Relaxed structures: AlP

Superlattices of AlP and AlAs were built with (110) interfaces. Each has n planes of P and then n of As, and n was varied. Each stands free: its atoms and lattice relaxed, so the two kinds of layer share one in-plane lattice. The two pure crystals are given unstrained, in the same structure.

Al2AsP (Pmmn), 4 + 4 superlattice, relaxed in PBE (VASP):
{"group": "Pmmn", "origin": 2, "cell": {"a": 3.638, "b": 5.189, "c": 14.801}, "sites": [["Al", "2b", 0.25, 0.75, 0.2074], ["Al", "2b", 0.25, 0.75, 0.4432], ["Al", "2b", 0.25, 0.75, 0.6793], ["Al", "2b", 0.25, 0.75, 0.9431], ["As", "2a", 0.25, 0.25, 0.1871], ["As", "2a", 0.25, 0.25, 0.9277], ["P", "2a", 0.25, 0.25, 0.4369], ["P", "2a", 0.25, 0.25, 0.6773]]}
